Crystal record: Cd4Mg3S6Se (R3m)

Cd4Mg3S6Se was derived from Cd4Zn3S6Se (R3m; itself made from CdS by substitution) by replacing Zn by Mg.

Method
Structure relaxed by HSE06 in the program VASP. Relaxed separately: r2SCAN (VASP) and the machine-learned potential PET-OMat-S+D3(BJ).

Computing times, on virtual CPUs of a shared Intel Xeon server
Method | k-points | One run
HSE06 (VASP) | 3×3×3 | 6.1 min on 16 CPUs
r2SCAN (VASP) | 7×7×7 | 4 min on 12 CPUs
PET-OMat-S+D3(BJ) | n/a | under 1 s on 1 CPU
One run is the wall time to compute the 14-atom cell from scratch, at fixed geometry with those k-points, plus any analysis of its bands, orbitals and charges, which differs between methods. Semilocal runs correct the energies, forces and stresses of HSE06 (VASP) for a coarse k-mesh, and a single run's time leaves them out.

The formation energy's elemental references include the S8 molecule. The HSE06 k-mesh is coarse, which can put its gap about 0.1 eV off.

Structure
The crystal is trigonal, R3m (No. 160, hexagonal axes), with a = 4.119 Å, c = 70.750 Å. Its sites are S 3a (0, 0, 0.0344), 3a (0, 0, 0.7496), 3a (0, 0, 0.4650), 3a (0, 0, 0.8959), 3a (0, 0, 0.6075), 3a (0, 0, 0.3192); Mg 3a (0, 0, 0.1418), 3a (0, 0, 0.5729), 3a (0, 0, 0.2847); Se 3a (0, 0, 0.1782); Cd 3a (0, 0, 0.9984), 3a (0, 0, 0.7136), 3a (0, 0, 0.4289), 3a (0, 0, 0.8600).

Properties
Property | HSE06 | r2SCAN | PET-OMat-S+D3(BJ)
Band gap (eV) | 2.15 | 1.63 | n/a
Formation energy (eV/atom) | −1.073 | −1.140 | −1.000
Volume per atom (Å³) | 24.75 | 24.69 | 24.38
Bulk modulus (GPa) | n/a | n/a | 57
Harmonic-mean electron mass (m_e) | n/a | 0.221 | n/a
Harmonic-mean hole mass (m_e) | n/a | 0.52 | n/a

In HSE06 the gap is direct; the valence edge is mainly Se p; the conduction edge is mainly Cd s and S s.

Stability
At 0 K, PET-OMat-S+D3(BJ) finds no imaginary vibration in a supercell of 56 atoms.